Relaxed structures: PbTiO2S

Hydrostatic pressure was applied to PbTiO2S. The atoms and the lattice relaxed at each pressure.

PbTiO2S (Amm2), unstable to distortion according to a learned potential, relaxed in PBE (Quantum ESPRESSO):
{"group": "Amm2", "cell": {"a": 4.942, "b": 5.719, "c": 5.792}, "sites": [["O", "4e", 0.5, 0.2421, 0.2828], ["Pb", "2a", 0, 0, 0.0232], ["S", "2a", 0, 0, 0.5418], ["Ti", "2b", 0.5, 0, 0.4765]]}

PbTiO2S (Amm2), at 4 GPa, relaxed in PBE (Quantum ESPRESSO):
{"group": "Amm2", "cell": {"a": 4.854, "b": 5.642, "c": 5.693}, "sites": [["O", "4e", 0.5, 0.2449, 0.279], ["Pb", "2a", 0, 0, 0.0275], ["S", "2a", 0, 0, 0.542], ["Ti", "2b", 0.5, 0, 0.4796]]}

PbTiO2S (Amm2), at 8 GPa, relaxed in PBE (Quantum ESPRESSO):
{"group": "Amm2", "cell": {"a": 4.784, "b": 5.582, "c": 5.621}, "sites": [["O", "4e", 0.5, 0.247, 0.2764], ["Pb", "2a", 0, 0, 0.0296], ["S", "2a", 0, 0, 0.5422], ["Ti", "2b", 0.5, 0, 0.4824]]}

PbTiO2S (Amm2), at 12 GPa, relaxed in PBE (Quantum ESPRESSO):
{"group": "Amm2", "cell": {"a": 4.725, "b": 5.533, "c": 5.564}, "sites": [["O", "4e", 0.5, 0.2486, 0.2744], ["Pb", "2a", 0, 0, 0.031], ["S", "2a", 0, 0, 0.5424], ["Ti", "2b", 0.5, 0, 0.4848]]}
